Relaxed structures: Y4Ag3Zn

Biaxial strain was applied to Y4Ag3Zn in the (001) plane. Positive strain is tensile. The atoms and the rest of the lattice relaxed, so that the only stress is the imposed one.

Y4Ag3Zn (P4/mmm), relaxed in r2SCAN (VASP):
{"group": "P4/mmm", "cell": {"a": 3.608, "c": 14.435}, "sites": [["Ag", "1c", 0.5, 0.5, 0], ["Ag", "2h", 0.5, 0.5, 0.2536], ["Y", "2g", 0, 0, 0.1265], ["Y", "2g", 0, 0, 0.3794], ["Zn", "1d", 0.5, 0.5, 0.5]]}

Y4Ag3Zn (P4/mmm), relaxed in PBEsol (VASP):
{"group": "P4/mmm", "cell": {"a": 3.568, "c": 14.226}, "sites": [["Ag", "1c", 0.5, 0.5, 0], ["Ag", "2h", 0.5, 0.5, 0.2536], ["Y", "2g", 0, 0, 0.1266], ["Y", "2g", 0, 0, 0.3795], ["Zn", "1d", 0.5, 0.5, 0.5]]}

Y4Ag3Zn (P4/mmm), -2% biaxial strain in the (001) plane, relaxed in r2SCAN (VASP):
{"group": "P4/mmm", "cell": {"a": 3.536, "c": 14.777}, "sites": [["Ag", "1c", 0.5, 0.5, 0], ["Ag", "2h", 0.5, 0.5, 0.2535], ["Y", "2g", 0, 0, 0.1266], ["Y", "2g", 0, 0, 0.3794], ["Zn", "1d", 0.5, 0.5, 0.5]]}

Y4Ag3Zn (P4/mmm), -2% biaxial strain in the (001) plane, relaxed in PBEsol (VASP):
{"group": "P4/mmm", "cell": {"a": 3.496, "c": 14.59}, "sites": [["Ag", "1c", 0.5, 0.5, 0], ["Ag", "2h", 0.5, 0.5, 0.2536], ["Y", "2g", 0, 0, 0.1267], ["Y", "2g", 0, 0, 0.3799], ["Zn", "1d", 0.5, 0.5, 0.5]]}

Y4Ag3Zn (P4/mmm), -1% biaxial strain in the (001) plane, relaxed in r2SCAN (VASP):
{"group": "P4/mmm", "cell": {"a": 3.572, "c": 14.609}, "sites": [["Ag", "1c", 0.5, 0.5, 0], ["Ag", "2h", 0.5, 0.5, 0.2535], ["Y", "2g", 0, 0, 0.1266], ["Y", "2g", 0, 0, 0.3794], ["Zn", "1d", 0.5, 0.5, 0.5]]}

Y4Ag3Zn (P4/mmm), -1% biaxial strain in the (001) plane, relaxed in PBEsol (VASP):
{"group": "P4/mmm", "cell": {"a": 3.532, "c": 14.415}, "sites": [["Ag", "1c", 0.5, 0.5, 0], ["Ag", "2h", 0.5, 0.5, 0.2536], ["Y", "2g", 0, 0, 0.1267], ["Y", "2g", 0, 0, 0.3798], ["Zn", "1d", 0.5, 0.5, 0.5]]}

Y4Ag3Zn (P4/mmm), +1% biaxial strain in the (001) plane, relaxed in r2SCAN (VASP):
{"group": "P4/mmm", "cell": {"a": 3.644, "c": 14.282}, "sites": [["Ag", "1c", 0.5, 0.5, 0], ["Ag", "2h", 0.5, 0.5, 0.2535], ["Y", "2g", 0, 0, 0.1262], ["Y", "2g", 0, 0, 0.3793], ["Zn", "1d", 0.5, 0.5, 0.5]]}

Y4Ag3Zn (P4/mmm), +1% biaxial strain in the (001) plane, relaxed in PBEsol (VASP):
{"group": "P4/mmm", "cell": {"a": 3.603, "c": 14.063}, "sites": [["Ag", "1c", 0.5, 0.5, 0], ["Ag", "2h", 0.5, 0.5, 0.2535], ["Y", "2g", 0, 0, 0.1263], ["Y", "2g", 0, 0, 0.3793], ["Zn", "1d", 0.5, 0.5, 0.5]]}

Y4Ag3Zn (P4/mmm), +2% biaxial strain in the (001) plane, relaxed in r2SCAN (VASP):
{"group": "P4/mmm", "cell": {"a": 3.68, "c": 14.146}, "sites": [["Ag", "1c", 0.5, 0.5, 0], ["Ag", "2h", 0.5, 0.5, 0.2534], ["Y", "2g", 0, 0, 0.1259], ["Y", "2g", 0, 0, 0.3791], ["Zn", "1d", 0.5, 0.5, 0.5]]}

Y4Ag3Zn (P4/mmm), +2% biaxial strain in the (001) plane, relaxed in PBEsol (VASP):
{"group": "P4/mmm", "cell": {"a": 3.639, "c": 13.923}, "sites": [["Ag", "1c", 0.5, 0.5, 0], ["Ag", "2h", 0.5, 0.5, 0.2533], ["Y", "2g", 0, 0, 0.126], ["Y", "2g", 0, 0, 0.379], ["Zn", "1d", 0.5, 0.5, 0.5]]}

Y4Ag3Zn (P4/mmm), +2% biaxial strain in the (001) plane, other dimensions held, relaxed in r2SCAN (VASP):
{"group": "P4/mmm", "cell": {"a": 3.68, "c": 14.436}, "sites": [["Ag", "1c", 0.5, 0.5, 0], ["Ag", "2h", 0.5, 0.5, 0.2533], ["Y", "2g", 0, 0, 0.1261], ["Y", "2g", 0, 0, 0.3789], ["Zn", "1d", 0.5, 0.5, 0.5]]}

Y4Ag3Zn (P4/mmm), +2% biaxial strain in the (001) plane, other dimensions held, relaxed in PBEsol (VASP):
{"group": "P4/mmm", "cell": {"a": 3.639, "c": 14.226}, "sites": [["Ag", "1c", 0.5, 0.5, 0], ["Ag", "2h", 0.5, 0.5, 0.2533], ["Y", "2g", 0, 0, 0.1262], ["Y", "2g", 0, 0, 0.379], ["Zn", "1d", 0.5, 0.5, 0.5]]}
